Relaxed structures from a DFT study of Zr on Sc's site in Sc2O3 (Ia-3)

They can include metastable forms and reference structures, such as a clean host or a free molecule. Learned potentials proposed many of the starting structures, and made any amorphous part.

A periodic cell (O96Sc63Zr, atomic moments summing to 0.7 μB), relaxed in r2SCAN:
160
Lattice="-9.8336 -9.8336 0 -9.8336 0 -9.8336 0 -9.8336 -9.8336" pbc="T T T"
Zr -19.572 -19.571 -19.571
O -11.211 -11.098 -18.706
O -13.813 -13.352 -18.381
O -16.045 -15.691 -18.269
Sc -12.651 -14.751 -17.213
Sc -11.978 -9.833 -17.185
Sc -14.76 -12.296 -16.858
Sc -9.797 -7.399 -16.871
O -16.044 -13.811 -16.145
O -13.474 -10.777 -16.142
O -8.543 -8.92 -16.101
O -15.691 -18.267 -16.045
O -13.812 -16.145 -16.043
O -10.785 -11.236 -16.031
O -18.268 -16.044 -15.691
O -13.362 -13.464 -15.69
O -11.226 -8.553 -15.69
Sc -12.297 -16.858 -14.759
Sc -14.756 -14.755 -14.755
Sc -17.213 -12.65 -14.752
Sc -12.296 -11.948 -14.746
Sc -9.838 -9.843 -14.742
Sc -7.379 -7.732 -14.744
O -13.352 -18.38 -13.812
O -16.145 -16.043 -13.811
O -11.228 -13.465 -13.815
O -8.441 -11.129 -13.807
O -13.357 -8.546 -13.819
O -10.777 -16.141 -13.474
O -15.69 -13.361 -13.465
O -13.816 -11.228 -13.466
O -8.899 -8.445 -13.452
O -10.771 -6.31 -13.462
O -13.464 -15.69 -13.362
O -18.381 -13.812 -13.352
O -8.546 -13.819 -13.357
O -6.207 -8.899 -13.358
O -11.125 -10.78 -13.349
Sc -14.751 -17.213 -12.65
Sc -9.832 -12.296 -12.643
Sc -16.858 -14.758 -12.298
Sc -11.948 -14.745 -12.295
Sc -12.642 -9.832 -12.297
Sc -7.729 -9.837 -12.291
Sc -2.8 -9.834 -12.288
Sc -11.939 -4.915 -12.293
Sc -9.834 -17.184 -11.978
Sc -14.746 -12.295 -11.948
Sc -4.916 -12.292 -11.939
Sc -9.835 -7.377 -11.941
O -11.099 -18.705 -11.211
O -8.554 -15.69 -11.226
O -13.466 -13.815 -11.228
O -16.031 -10.785 -11.237
O -6.205 -10.773 -11.228
O -11.121 -8.895 -11.229
O -8.544 -5.859 -11.229
O -10.78 -13.347 -11.125
O -18.707 -11.211 -11.099
O -8.896 -11.229 -11.121
O -13.806 -8.441 -11.13
O -3.982 -8.446 -11.129
O -5.853 -6.317 -11.124
O -10.766 -3.516 -11.116
O -11.237 -16.031 -10.786
O -16.142 -13.473 -10.777
O -6.311 -13.461 -10.771
O -13.348 -11.125 -10.781
O -3.518 -11.116 -10.766
O -8.44 -8.548 -10.771
O -11.228 -6.204 -10.774
Sc -7.4 -16.87 -9.798
Sc -9.844 -14.741 -9.838
Sc -12.297 -12.641 -9.831
Sc -17.185 -11.978 -9.834
Sc -7.378 -11.94 -9.835
Sc -14.742 -9.838 -9.844
Sc -9.835 -9.835 -9.835
Sc -4.927 -9.833 -9.833
Sc -12.291 -7.729 -9.838
Sc -2.495 -7.706 -9.848
Sc -7.378 -7.027 -9.837
Sc -9.833 -4.926 -9.834
Sc -4.918 -4.919 -9.834
Sc -12.288 -2.799 -9.834
O -8.446 -13.452 -8.899
O -11.23 -11.12 -8.896
O -16.101 -8.542 -8.92
O -6.32 -8.546 -8.898
O -13.358 -6.206 -8.9
O -3.534 -6.203 -8.895
O -8.439 -3.655 -8.899
O -15.69 -11.225 -8.554
O -8.921 -16.101 -8.544
O -13.82 -13.357 -8.546
O -5.86 -11.228 -8.545
O -10.771 -8.44 -8.548
O -1.027 -8.404 -8.534
O -8.898 -6.32 -8.548
O -11.13 -13.806 -8.441
O -8.548 -10.771 -8.441
O -13.453 -8.899 -8.445
O -3.656 -8.899 -8.438
O -6.208 -5.857 -8.443
O -11.13 -3.981 -8.446
O -8.534 -1.027 -8.406
Sc -9.838 -12.29 -7.729
Sc -14.745 -7.378 -7.734
Sc -4.928 -7.375 -7.724
Sc -9.847 -2.495 -7.706
Sc -7.734 -14.744 -7.379
Sc -16.871 -9.796 -7.399
Sc -11.941 -9.834 -7.378
Sc -7.028 -9.835 -7.378
Sc -7.724 -4.927 -7.376
Sc -2.808 -4.917 -7.371
Sc -9.836 -7.377 -7.027
Sc -4.923 -2.452 -7.025
O -13.463 -10.77 -6.311
O -8.547 -8.897 -6.32
O -11.124 -5.852 -6.319
O -1.285 -5.857 -6.312
O -6.206 -3.979 -6.312
O -8.9 -13.358 -6.207
O -10.773 -11.227 -6.205
O -5.857 -8.442 -6.208
O -3.98 -6.312 -6.206
O -8.895 -3.533 -6.203
O -6.319 -11.123 -5.853
O -11.229 -8.544 -5.859
O -8.443 -6.208 -5.857
O -3.522 -3.625 -5.853
O -6.312 -1.285 -5.858
Sc -12.293 -11.938 -4.917
Sc -9.834 -9.832 -4.927
Sc -4.92 -9.833 -4.918
Sc -7.375 -7.723 -4.927
Sc -2.453 -7.024 -4.923
Sc -9.834 -4.917 -4.92
Sc -4.916 -4.916 -4.916
Sc -0.003 -4.921 -4.92
Sc -7.371 -2.807 -4.918
Sc -4.92 -0.002 -4.921
O -8.446 -11.129 -3.982
O -6.312 -6.205 -3.98
O -1.392 -3.621 -3.973
O -8.899 -8.438 -3.656
O -5.853 -3.521 -3.626
O -3.974 -1.391 -3.623
O -11.116 -10.765 -3.518
O -6.203 -8.894 -3.533
O -3.626 -5.853 -3.523
Sc -9.835 -12.287 -2.8
Sc -4.917 -7.37 -2.808
Sc -7.706 -9.847 -2.495
Sc -7.024 -4.922 -2.453
O -3.622 -3.973 -1.391
O -5.858 -6.311 -1.285
O -8.405 -8.534 -1.028
Sc -4.921 -4.919 -0.003

A periodic cell (O48Sc31Zr, charge +1), relaxed in HSE06:
80
Lattice="0 0 -9.8336 0 9.8336 0 9.8336 0 0" pbc="T T T"
Sc 2.474 2.826 -9.826
O 3.527 1.292 -8.896
O 6.303 3.627 -8.896
O 1.386 6.217 -8.891
O 8.454 8.554 -8.919
O 8.916 1.375 -8.558
O 0.939 3.529 -8.544
O 5.853 6.306 -8.546
O 3.965 8.444 -8.543
O 1.278 8.916 -8.459
O 6.217 0.944 -8.449
O 3.623 3.976 -8.449
O 8.54 5.868 -8.446
Sc 4.916 2.461 -7.726
Sc 9.829 7.343 -7.709
Sc 2.825 0.011 -7.359
Sc 2.108 4.917 -7.374
Sc 7.019 4.921 -7.372
Sc 7.705 0.003 -7.345
Sc 0.009 2.477 -7.01
Sc 4.911 7.368 -7.022
O 1.29 0.941 -6.306
O 8.543 3.979 -6.308
O 3.621 5.857 -6.306
O 6.205 8.893 -6.308
O 3.975 1.388 -6.211
O 5.856 3.53 -6.214
O 0.938 6.305 -6.208
O 8.887 8.446 -6.22
O 8.444 1.292 -5.869
O 1.386 3.624 -5.859
O 6.303 6.211 -5.86
O 3.526 8.543 -5.857
Sc 4.916 0 -4.92
Sc 2.461 2.11 -4.917
Sc 7.367 2.813 -4.925
Sc -0.001 4.916 -4.919
Sc 4.916 4.918 -4.92
Sc 2.463 7.019 -4.915
Sc 7.37 7.723 -4.919
Sc 0 9.832 -4.918
O 6.305 1.289 -3.981
O 3.531 3.623 -3.979
O 8.445 6.208 -3.981
O 1.389 8.54 -3.968
O 0.943 1.386 -3.618
O 8.892 3.528 -3.631
O 3.974 6.302 -3.624
O 5.854 8.447 -3.628
O 3.628 0.94 -3.531
O 6.21 3.976 -3.533
O 1.289 5.855 -3.53
O 8.54 8.893 -3.531
Sc 4.921 2.464 -2.815
Sc 9.821 7.357 -2.829
Sc 2.81 4.91 -2.467
Sc 7.722 4.917 -2.465
Sc 2.127 9.831 -2.495
Sc 7.006 9.821 -2.478
Sc 0.002 2.492 -2.131
Sc 4.916 7.372 -2.113
O 8.555 0.917 -1.378
O 1.29 3.967 -1.391
O 6.206 5.855 -1.391
O 3.615 8.888 -1.39
O 5.867 1.39 -1.294
O 3.978 3.528 -1.292
O 8.893 6.304 -1.296
O 0.916 8.458 -1.282
O 1.374 1.277 -0.919
O 8.445 3.616 -0.948
O 3.528 6.205 -0.943
O 6.303 8.541 -0.942
Sc 4.915 0 -0.003
Sc 7.341 2.128 -0.005
Sc 4.916 4.917 -0.002
Sc 9.831 4.917 -0.001
Sc 7.357 7.005 -0.015
Sc 2.49 7.706 0
Zr 9.832 9.832 -0.001

A periodic cell (O48Sc31Zr, net moment 1 μB), relaxed in HSE06:
80
Lattice="0 0 -9.8336 0 9.8336 0 9.8336 0 0" pbc="T T T"
Zr 0.089 0.087 -9.75
Sc 2.431 2.79 -9.81
O 3.558 1.287 -8.927
O 6.294 3.626 -8.902
O 1.388 6.188 -8.905
O 8.457 8.562 -8.869
O 0.914 3.555 -8.551
O 5.853 6.306 -8.55
O 3.974 8.441 -8.556
O 6.191 0.932 -8.453
O 8.806 1.422 -8.539
O 3.614 3.965 -8.451
O 8.532 5.858 -8.454
O 1.301 8.802 -8.416
Sc 4.913 2.452 -7.739
Sc 9.82 7.339 -7.713
Sc 2.793 0.028 -7.41
Sc 2.102 4.91 -7.385
Sc 7.018 4.913 -7.379
Sc 7.691 9.831 -7.357
Sc 0.031 2.428 -7.047
Sc 4.904 7.373 -7.029
O 1.29 0.911 -6.283
O 8.542 3.974 -6.317
O 3.622 5.853 -6.314
O 6.197 8.886 -6.308
O 3.968 1.387 -6.227
O 5.856 3.524 -6.218
O 0.939 6.292 -6.211
O 8.879 8.432 -6.202
O 8.445 1.282 -5.866
O 1.39 3.611 -5.873
O 6.303 6.205 -5.861
O 3.523 8.539 -5.864
Sc 2.455 2.099 -4.928
Sc 7.376 2.808 -4.937
Sc 4.914 4.911 -4.927
Sc 9.831 4.908 -4.93
Sc 2.462 7.016 -4.924
Sc 7.372 7.719 -4.915
Sc 4.91 9.828 -4.929
Sc 9.83 9.825 -4.921
O 6.309 1.288 -3.987
O 3.527 3.619 -3.985
O 8.45 6.209 -3.98
O 1.386 8.529 -3.979
O 0.936 1.385 -3.649
O 8.889 3.53 -3.644
O 3.98 6.299 -3.633
O 5.861 8.447 -3.629
O 3.63 0.936 -3.546
O 6.208 3.976 -3.538
O 1.291 5.85 -3.532
O 8.545 8.889 -3.521
Sc 4.917 2.458 -2.822
Sc 0.002 7.374 -2.806
Sc 2.811 4.901 -2.464
Sc 7.722 4.922 -2.468
Sc 2.128 9.817 -2.499
Sc 7.034 9.832 -2.464
Sc 0 2.481 -2.149
Sc 4.925 7.37 -2.119
O 8.565 0.969 -1.384
O 1.285 3.971 -1.396
O 6.211 5.858 -1.391
O 3.638 8.876 -1.406
O 5.861 1.383 -1.308
O 3.976 3.52 -1.298
O 8.892 6.316 -1.296
O 0.972 8.454 -1.276
O 1.424 1.298 -1.035
O 8.434 3.635 -0.962
O 3.533 6.193 -0.952
O 6.319 8.542 -0.949
Sc 7.343 2.125 -0.02
Sc 4.911 4.907 -0.009
Sc 9.827 4.917 -0.011
Sc 7.377 7.031 -0.006
Sc 2.484 7.688 -0.007
Sc 4.92 9.826 -0.013

A periodic cell (O48Sc31Zr, charge -1), relaxed in HSE06:
80
Lattice="0 0 -9.8336 0 9.8336 0 9.8336 0 0" pbc="T T T"
Zr 0.164 0.163 -9.683
Sc 2.345 2.729 -9.702
O 3.659 1.31 -8.985
O 6.297 3.635 -8.907
O 1.39 6.211 -8.914
O 8.471 8.579 -8.869
O 5.845 6.319 -8.553
O 3.967 8.462 -8.567
O 6.212 0.93 -8.456
O 8.78 1.429 -8.549
O 0.862 3.657 -8.535
O 8.525 5.879 -8.462
O 3.601 3.964 -8.436
O 1.296 8.778 -8.416
Sc 4.927 2.458 -7.753
Sc 9.817 7.347 -7.716
Sc 2.73 0.142 -7.501
Sc 7.696 -0.001 -7.359
Sc 2.093 4.925 -7.386
Sc 7.024 4.922 -7.378
Sc 0.144 2.344 -7.116
Sc 4.883 7.398 -7.032
O 8.534 4.003 -6.314
O 3.621 5.86 -6.313
O 6.197 8.892 -6.314
O 1.311 0.86 -6.188
O 3.965 1.408 -6.246
O 5.861 3.532 -6.225
O 0.939 6.296 -6.209
O 8.875 8.427 -6.196
O 8.463 1.278 -5.879
O 1.41 3.599 -5.88
O 6.296 6.215 -5.861
O 3.532 8.534 -5.842
Sc 7.399 2.812 -4.963
Sc 4.896 9.83 -4.951
Sc 2.46 2.091 -4.92
Sc 4.914 4.913 -4.931
Sc 9.831 4.893 -4.95
Sc 2.469 7.023 -4.923
Sc 7.37 7.72 -4.917
Sc 9.825 9.827 -4.903
O 6.32 1.291 -4.001
O 3.533 3.62 -3.985
O 8.453 6.209 -3.985
O 1.384 8.523 -3.966
O 0.931 1.389 -3.634
O 8.893 3.53 -3.649
O 6.217 3.983 -3.55
O 3.985 6.294 -3.629
O 5.861 8.451 -3.635
O 3.636 0.938 -3.549
O 1.293 5.843 -3.526
O 8.543 8.88 -3.509
Sc 4.923 2.466 -2.821
Sc 0.011 7.374 -2.802
Sc 7.043 0.01 -2.471
Sc 7.721 4.927 -2.476
Sc 2.13 9.815 -2.498
Sc 2.814 4.882 -2.446
Sc 0.001 2.485 -2.149
Sc 4.929 7.369 -2.125
O 8.58 0.975 -1.375
O 1.279 3.966 -1.383
O 6.211 5.859 -1.394
O 3.65 8.874 -1.417
O 5.881 1.383 -1.32
O 4.004 3.531 -1.311
O 8.881 6.335 -1.302
O 0.977 8.47 -1.266
O 1.431 1.296 -1.066
O 8.428 3.649 -0.971
O 3.532 6.196 -0.953
O 6.337 8.542 -0.964
Sc 7.349 2.129 -0.029
Sc 4.895 4.896 -0.015
Sc 9.829 4.942 -0.021
Sc 7.375 7.042 -0.002
Sc 2.487 7.695 -0.012
Sc 4.943 9.824 -0.017

A periodic cell (O48Sc31Zr, net moment 1 μB), relaxed in HSE06:
80
Lattice="0 0 -9.8336 0 9.8336 0 9.8336 0 0" pbc="T T T"
Sc 2.443 2.796 -9.833
Sc 2.488 7.695 -9.827
O 3.521 1.285 -8.908
O 6.292 3.631 -8.894
O 1.391 6.185 -8.89
O 8.421 8.543 -8.822
O 0.927 3.522 -8.551
O 8.817 1.412 -8.545
O 3.617 3.97 -8.456
O 5.857 6.307 -8.546
O 3.98 8.443 -8.541
O 6.182 0.946 -8.443
O 8.536 5.851 -8.447
O 1.288 8.817 -8.427
Sc 4.901 2.456 -7.728
Sc 9.821 7.343 -7.698
Sc 2.795 0.004 -7.392
Sc 2.106 4.902 -7.38
Sc 7.016 4.917 -7.375
Sc 7.694 0.008 -7.348
Sc 0.002 2.447 -7.039
Sc 4.915 7.37 -7.021
O 1.283 0.929 -6.314
O 8.539 3.975 -6.31
O 3.624 5.851 -6.312
O 6.199 8.89 -6.298
O 3.968 1.382 -6.218
O 5.851 3.525 -6.211
O 0.94 6.294 -6.205
O 8.885 8.44 -6.188
O 8.442 1.294 -5.856
O 1.381 3.62 -5.866
O 6.307 6.207 -5.856
O 3.525 8.541 -5.863
Sc 4.916 0 -4.921
Sc 9.833 0 -4.919
Sc 2.454 2.109 -4.933
Sc 7.37 2.816 -4.921
Sc 4.916 4.917 -4.921
Sc 9.832 4.916 -4.919
Sc 2.461 7.016 -4.92
Sc 7.375 7.724 -4.906
O 6.306 1.292 -3.978
O 3.525 3.626 -3.985
O 8.448 6.213 -3.976
O 1.39 8.538 -3.983
O 0.945 1.394 -3.653
O 8.889 3.538 -3.635
O 3.979 6.307 -3.628
O 5.861 8.451 -3.623
O 3.631 0.943 -3.543
O 6.206 3.981 -3.529
O 1.291 5.859 -3.529
O 8.546 8.905 -3.527
Sc 4.916 2.462 -2.819
Sc 9.825 7.387 -2.802
Sc 2.813 4.913 -2.466
Sc 7.725 4.931 -2.461
Sc 2.137 9.827 -2.494
Sc 7.035 9.828 -2.448
Sc 0.009 2.489 -2.141
Sc 4.931 7.377 -2.112
O 8.54 1.016 -1.416
O 1.293 3.981 -1.393
O 6.213 5.862 -1.385
O 3.646 8.886 -1.399
O 5.85 1.39 -1.297
O 3.973 3.526 -1.294
O 8.904 6.31 -1.288
O 1.015 8.421 -1.295
O 1.407 1.288 -1.017
O 8.438 3.648 -0.951
O 3.538 6.2 -0.948
O 6.309 8.548 -0.931
Zr 9.828 0 -0.004
Sc 7.345 2.137 -0.011
Sc 4.916 4.917 -0.003
Sc 9.831 4.915 -0.002
Sc 7.387 7.036 -0.009
Sc 4.915 9.832 -0.004

A periodic cell (O48Sc31Zr, charge +1), relaxed in DD-RSH-CAM:
80
Lattice="0 0 -9.8336 0 9.8336 0 9.8336 0 0" pbc="T T T"
Sc 2.474 2.828 -9.822
Sc 2.489 7.708 -9.832
O 3.536 1.297 -8.894
O 6.299 3.624 -8.895
O 1.381 6.221 -8.887
O 8.462 8.551 -8.92
O 8.916 1.371 -8.554
O 6.22 0.948 -8.454
O 0.941 3.537 -8.539
O 3.622 3.976 -8.453
O 8.537 5.87 -8.452
O 5.857 6.299 -8.544
O 3.962 8.449 -8.541
O 1.28 8.917 -8.465
Sc 4.916 2.463 -7.724
Sc 9.828 7.344 -7.71
Sc 2.826 0.013 -7.361
Sc 2.111 4.918 -7.372
Sc 7.02 4.921 -7.372
Sc 7.707 0.003 -7.346
Sc 0.013 2.475 -7.008
Sc 4.912 7.369 -7.024
O 1.296 0.941 -6.299
O 8.54 3.975 -6.303
O 3.62 5.861 -6.3
O 6.208 8.892 -6.303
O 3.975 1.383 -6.213
O 5.86 3.536 -6.215
O 0.94 6.3 -6.212
O 8.884 8.451 -6.223
O 8.448 1.295 -5.873
O 1.382 3.623 -5.86
O 6.296 6.212 -5.863
O 3.532 8.541 -5.861
Sc 4.915 0 -4.919
Sc 9.832 0 -4.919
Sc 2.462 2.112 -4.919
Sc 7.368 2.812 -4.923
Sc 4.915 4.916 -4.919
Sc 9.832 4.917 -4.919
Sc 2.463 7.021 -4.915
Sc 7.369 7.721 -4.921
O 6.299 1.292 -3.978
O 3.534 3.62 -3.975
O 8.449 6.21 -3.978
O 1.383 8.538 -3.966
O 0.948 1.382 -3.615
O 8.892 3.533 -3.626
O 3.972 6.297 -3.624
O 5.856 8.45 -3.626
O 3.622 0.941 -3.536
O 6.211 3.972 -3.539
O 1.291 5.858 -3.536
O 8.535 8.89 -3.539
Sc 4.92 2.464 -2.815
Sc 9.819 7.357 -2.83
Sc 2.811 4.913 -2.466
Sc 7.72 4.915 -2.466
Sc 2.124 9.829 -2.492
Sc 7.005 9.82 -2.478
Sc 0.002 2.489 -2.128
Sc 4.914 7.37 -2.114
O 8.55 0.916 -1.374
O 1.294 3.963 -1.387
O 6.21 5.857 -1.386
O 3.612 8.885 -1.385
O 5.869 1.384 -1.298
O 3.974 3.533 -1.295
O 8.889 6.297 -1.299
O 0.915 8.462 -1.284
O 8.45 3.612 -0.951
O 1.371 1.282 -0.919
O 3.532 6.209 -0.943
O 6.296 8.536 -0.946
Zr -0.001 0.001 -0.003
Sc 4.916 0 -0.002
Sc 7.342 2.125 -0.007
Sc -0.001 4.916 -0.003
Sc 4.915 4.916 -0.003
Sc 7.357 7.006 -0.016

A periodic cell (O48Sc31Zr, net moment 1 μB), relaxed in DD-RSH-CAM:
80
Lattice="0 0 -9.8336 0 9.8336 0 9.8336 0 0" pbc="T T T"
Zr 0.075 0.072 -9.765
Sc 2.436 2.79 -9.822
O 3.552 1.287 -8.92
O 6.287 3.623 -8.899
O 1.384 6.188 -8.901
O 8.455 8.553 -8.852
O 0.921 3.55 -8.551
O 3.973 8.445 -8.551
O 6.191 0.936 -8.457
O 8.802 1.415 -8.536
O 3.611 3.961 -8.46
O 8.532 5.858 -8.458
O 5.856 6.3 -8.547
O 1.304 8.799 -8.423
Sc 4.909 2.451 -7.737
Sc 9.822 7.34 -7.712
Sc 2.793 0.015 -7.404
Sc 2.103 4.906 -7.386
Sc 7.017 4.914 -7.38
Sc 7.69 9.832 -7.356
Sc 0.019 2.434 -7.048
Sc 4.907 7.372 -7.029
O 1.29 0.918 -6.289
O 8.537 3.973 -6.31
O 3.619 5.854 -6.309
O 6.199 8.884 -6.3
O 3.964 1.377 -6.23
O 5.856 3.528 -6.221
O 0.942 6.284 -6.214
O 8.879 8.438 -6.202
O 8.448 1.286 -5.867
O 1.381 3.608 -5.877
O 6.298 6.207 -5.862
O 3.531 8.534 -5.865
Sc 2.455 2.1 -4.931
Sc 7.375 2.808 -4.933
Sc 4.915 4.912 -4.926
Sc 9.831 4.91 -4.929
Sc 2.462 7.015 -4.924
Sc 7.374 7.72 -4.915
Sc 4.911 9.827 -4.927
Sc 9.83 9.828 -4.922
O 6.303 1.291 -3.984
O 3.532 3.617 -3.984
O 8.456 6.213 -3.976
O 1.382 8.529 -3.98
O 3.627 0.94 -3.554
O 0.94 1.382 -3.649
O 8.887 3.538 -3.641
O 3.979 6.294 -3.63
O 5.865 8.452 -3.625
O 6.21 3.975 -3.543
O 1.294 5.853 -3.538
O 8.543 8.89 -3.527
Sc 4.917 2.458 -2.822
Sc 0.003 7.377 -2.805
Sc 7.035 0 -2.461
Sc 2.811 4.905 -2.466
Sc 7.722 4.923 -2.467
Sc 2.129 9.819 -2.498
Sc 0.001 2.482 -2.151
Sc 4.926 7.372 -2.118
O 8.557 0.985 -1.385
O 1.289 3.97 -1.392
O 6.215 5.861 -1.386
O 3.638 8.877 -1.399
O 5.861 1.379 -1.308
O 3.976 3.528 -1.304
O 8.893 6.311 -1.297
O 0.988 8.453 -1.284
O 1.418 1.301 -1.039
O 8.441 3.636 -0.962
O 3.541 6.196 -0.954
O 6.314 8.54 -0.948
Sc 7.344 2.126 -0.018
Sc 4.913 4.909 -0.01
Sc 9.83 4.916 -0.011
Sc 7.379 7.031 -0.005
Sc 2.485 7.686 -0.006
Sc 4.918 9.827 -0.01

A periodic cell (O48Sc31Zr, charge -1), relaxed in DD-RSH-CAM:
80
Lattice="0 0 -9.8336 0 9.8336 0 9.8336 0 0" pbc="T T T"
Zr 0.165 0.164 -9.682
Sc 2.345 2.72 -9.705
O 3.663 1.31 -8.98
O 6.29 3.632 -8.904
O 1.386 6.212 -8.911
O 8.475 8.575 -8.86
O 5.847 6.313 -8.55
O 3.963 8.466 -8.564
O 6.214 0.933 -8.46
O 8.773 1.421 -8.548
O 0.867 3.662 -8.535
O 8.523 5.881 -8.467
O 3.597 3.959 -8.444
O 1.297 8.771 -8.424
Sc 4.924 2.457 -7.751
Sc 9.817 7.347 -7.715
Sc 2.721 0.139 -7.501
Sc 7.693 0 -7.36
Sc 2.094 4.923 -7.387
Sc 7.024 4.923 -7.378
Sc 0.14 2.344 -7.124
Sc 4.884 7.398 -7.033
O 8.528 4.004 -6.306
O 3.619 5.861 -6.308
O 6.2 8.89 -6.307
O 1.311 0.866 -6.184
O 3.96 1.4 -6.25
O 5.862 3.537 -6.227
O 0.942 6.289 -6.212
O 8.875 8.433 -6.197
O 8.467 1.28 -5.883
O 1.402 3.595 -5.886
O 6.291 6.219 -5.863
O 3.54 8.528 -5.841
Sc 7.4 2.812 -4.962
Sc 4.897 9.829 -4.95
Sc 2.459 2.093 -4.922
Sc 4.915 4.914 -4.931
Sc 9.83 4.894 -4.95
Sc 2.469 7.023 -4.922
Sc 7.371 7.72 -4.917
Sc 9.826 9.83 -4.903
O 6.315 1.294 -3.999
O 3.539 3.617 -3.983
O 8.457 6.213 -3.981
O 1.379 8.522 -3.964
O 3.634 0.941 -3.556
O 0.935 1.385 -3.632
O 8.892 3.537 -3.646
O 6.22 3.981 -3.555
O 3.983 6.289 -3.625
O 5.865 8.456 -3.631
O 1.296 5.845 -3.532
O 8.542 8.88 -3.514
Sc 4.924 2.466 -2.822
Sc 0.012 7.376 -2.801
Sc 7.045 0.01 -2.469
Sc 7.721 4.927 -2.475
Sc 2.131 9.816 -2.498
Sc 2.813 4.883 -2.446
Sc 0.001 2.485 -2.152
Sc 4.929 7.371 -2.124
O 8.576 0.985 -1.371
O 1.282 3.962 -1.379
O 6.215 5.864 -1.389
O 3.648 8.874 -1.411
O 5.882 1.378 -1.322
O 4.006 3.538 -1.317
O 8.881 6.33 -1.304
O 0.987 8.473 -1.269
O 1.423 1.296 -1.073
O 8.435 3.647 -0.972
O 3.539 6.199 -0.955
O 6.332 8.541 -0.964
Sc 7.349 2.13 -0.028
Sc 4.896 4.896 -0.015
Sc 9.831 4.941 -0.02
Sc 7.377 7.043 -0.001
Sc 2.487 7.692 -0.011
Sc 4.942 9.825 -0.015

A periodic cell (O48Sc31Zr, net moment 1 μB), relaxed in DD-RSH-CAM:
80
Lattice="0 0 -9.8336 0 9.8336 0 9.8336 0 0" pbc="T T T"
Sc 2.487 7.694 -9.828
O 3.524 1.287 -8.905
O 6.286 3.627 -8.893
O 1.387 6.186 -8.888
O 8.425 8.539 -8.817
O 8.812 1.408 -8.54
O 0.931 3.525 -8.55
O 3.613 3.967 -8.462
O 8.534 5.853 -8.451
O 5.858 6.301 -8.542
O 3.979 8.446 -8.539
O 6.183 0.948 -8.448
O 1.292 8.811 -8.43
Sc 4.9 2.456 -7.727
Sc 9.821 7.345 -7.698
Sc 2.794 0 -7.391
Sc 2.107 4.901 -7.38
Sc 7.016 4.916 -7.376
Sc 7.693 0.008 -7.349
Sc 9.832 2.449 -7.04
Sc 4.916 7.37 -7.022
O 1.285 0.932 -6.312
O 8.536 3.975 -6.304
O 3.622 5.853 -6.307
O 6.203 8.889 -6.292
O 3.964 1.376 -6.221
O 5.852 3.53 -6.213
O 0.942 6.288 -6.208
O 8.883 8.445 -6.189
O 8.446 1.296 -5.857
O 1.376 3.616 -5.869
O 6.302 6.21 -5.858
O 3.531 8.538 -5.864
Sc -0.001 0 -4.919
Sc 4.916 0.001 -4.921
Sc 2.454 2.11 -4.934
Sc 7.37 2.815 -4.92
Sc 4.916 4.917 -4.921
Sc 9.832 4.916 -4.919
Sc 2.46 7.017 -4.922
Sc 7.375 7.724 -4.905
O 6.3 1.296 -3.977
O 3.53 3.624 -3.983
O 8.454 6.216 -3.973
O 1.386 8.536 -3.982
O 0.947 1.39 -3.651
O 8.888 3.544 -3.632
O 3.977 6.302 -3.626
O 5.864 8.457 -3.62
O 3.628 0.944 -3.55
O 6.209 3.979 -3.533
O 1.295 5.86 -3.535
O 8.545 8.902 -3.529
Sc 4.915 2.461 -2.818
Sc 9.829 7.386 -2.801
Sc 2.812 4.914 -2.466
Sc 7.724 4.932 -2.461
Sc 2.137 9.828 -2.492
Sc 7.035 9.833 -2.45
Sc 0.008 2.488 -2.142
Sc 4.932 7.377 -2.112
O 8.536 1.022 -1.413
O 1.295 3.98 -1.389
O 6.217 5.865 -1.379
O 3.645 8.884 -1.394
O 5.851 1.386 -1.299
O 3.972 3.532 -1.298
O 8.901 6.307 -1.29
O 1.02 8.425 -1.3
O 1.404 1.292 -1.022
O 8.442 3.647 -0.953
O 3.543 6.204 -0.949
O 6.306 8.546 -0.935
Zr 9.828 0 -0.004
Sc 7.346 2.137 -0.011
Sc 2.444 2.795 -0.003
Sc 4.916 4.917 -0.003
Sc 9.831 4.915 -0.002
Sc 7.386 7.037 -0.005
Sc 4.915 9.832 -0.004
